Computed properties of Fe7Al (Fm-3m)

This crystal was modelled from Ni7Al (Fm-3m) by replacing Ni by Fe.

How was it computed?
Structure relaxed by r2SCAN in the program VASP. Also run on that structure: PBEsol+SOC (VASP). Relaxed separately: PBEsol (GPAW) and the machine-learned potential SevenNet-0.

Computing times, on virtual CPUs of a shared Intel Xeon server
Method | k-points | One run
r2SCAN (VASP) | 9×9×9 | not given
PBEsol (GPAW) | 9×9×9 | 75 s on 8 CPUs
PBEsol+SOC (VASP) | 9×9×9 | not given
revTPSS (VASP) | 9×9×9 | not given
OFR2 (VASP) | 9×9×9 | not given
SevenNet-0 | n/a | under 1 s on 1 CPU
PBEsol+DMFT (w2dynamics) | 14×14×14 | not given
One run is the wall time to compute the 8-atom cell from scratch, at fixed geometry with those k-points, plus any analysis of its bands, orbitals and charges, which differs between methods. DMFT's k-points and times are for primitive cells, which can have fewer atoms, and one run covers its bands and all the iterations of its loop.

A machine-learned potential finds that this structure, once disturbed, distorts and gains at least 78 meV per atom. r2SCAN tends to overstate a metal's moments. The density of states is a broadened average over interpolated bands, and can be 20% or more from the value at the Fermi level itself. The spins were started parallel, and another order may lie lower.

Where are the atoms?
data_Fe7Al
_symmetry_space_group_name_H-M 'Fm-3m'
_symmetry_Int_Tables_number 225
_cell_length_a 7.297
_cell_length_b 7.297
_cell_length_c 7.297
_cell_angle_alpha 90
_cell_angle_beta 90
_cell_angle_gamma 90
loop_
_atom_site_label
_atom_site_fract_x
_atom_site_fract_y
_atom_site_fract_z
Al1 0 0 0.5
Fe1 0 0 0
Fe2 0 0.25 0.25

What does the calculation predict?
Property | Method and value
Formation energy (eV/atom) | r2SCAN gives −0.029, PBEsol gives 0.007, SevenNet-0 gives −0.061
Spin moment per atom (μB) | r2SCAN gives 2.34, PBEsol gives 1.83, PBEsol+SOC gives 2.09
Volume per atom (Å³) | r2SCAN gives 12.14, PBEsol gives 11.34, SevenNet-0 gives 12.18
Density of states at E_F (states/eV per atom) | r2SCAN gives 0.61, PBEsol gives 1.36, PBEsol+SOC gives 1.01

It has no band gap in r2SCAN, and the states at the Fermi level are mainly Fe d. Dynamical mean-field theory (PBEsol+DMFT in w2dynamics; U = 6.6 eV and J = 0.82 eV on Fe d) describes the paramagnet at 600 K. Such results depend on U and J. The paramagnet is a metal whose quasiparticles are damped, so its mass enhancement is rough. It has a mass enhancement of 4.1 and unscreened d moments of up to 1.6 μB.

What is known of its stability?
At 0 K, r2SCAN finds it unstable against strain.